Computed properties of Ba4Cu2O3Se3 (Cm)

This crystal was built from Ba4Cu2O3S3 (Cm; itself made from Ba2CuO3 by substitution) by replacing S by Se.

Structure relaxed by PBE in our DFT code. Also run on that structure: the hybrid HSEsol (VASP). Relaxed separately: the machine-learned potential MACE-MPA-0 and r2SCAN+D4 (our DFT code).

Computing times, on virtual CPUs of a shared Intel Xeon (Granite Rapids) server
Method | k-points | One run
PBE (our DFT code) | 7×7×4 | 74 s on 8 CPUs
r2SCAN+D4 (our DFT code) | 7×7×4 | 2.2 min on 4 CPUs
HSEsol (VASP) | 3×3×2 | not given
MACE-MPA-0 | n/a | under 1 s on 1 CPU
One run is the wall time to compute the 12-atom cell from scratch, at fixed geometry with those k-points, plus any analysis of its bands, orbitals and charges, which differs between methods.

In PBE, the valence edge lies off the points of symmetry and was only roughly located, which at times puts the hole mass 10% or more off.

Property | PBE | HSEsol | MACE-MPA-0 | r2SCAN+D4
Band gap (eV) | 0.34 | 0.72 | n/a | 0.37
Formation energy (eV/atom) | −1.575 | n/a | −1.609 | −1.783
Volume per atom (Å³) | 24.35 | n/a | 26.15 | 23.43
Harmonic-mean electron mass (m_e) | 0.609 | n/a | n/a | 0.549
Harmonic-mean hole mass (m_e) | 0.34 | n/a | n/a | 0.31

In PBE the gap is indirect; the valence edge is mainly Cu d and O p; the conduction edge is mainly Cu d and Se p.

At 0 K, MACE-MPA-0 finds it unstable against strain.

data_Ba4Cu2O3Se3
_symmetry_space_group_name_H-M 'Cm'
_symmetry_Int_Tables_number 8
_cell_length_a 16.727
_cell_length_b 4.021
_cell_length_c 9.197
_cell_angle_alpha 90
_cell_angle_beta 109.16
_cell_angle_gamma 90
loop_
_atom_site_label
_atom_site_fract_x
_atom_site_fract_y
_atom_site_fract_z
O1 0.0051 0 0.0072
O2 0.1183 0 0.8183
O3 0.8763 0 0.6859
Se1 0.9986 0 0.4839
Se2 0.1508 0 0.3419
Se3 0.8407 0 0.1443
Cu1 0.9979 0 0.7548
Cu2 0.9978 0 0.2187
Ba1 0.3898 0 0.9082
Ba2 0.6455 0 0.6367
Ba3 0.3497 0 0.4541
Ba4 0.6297 0 0.046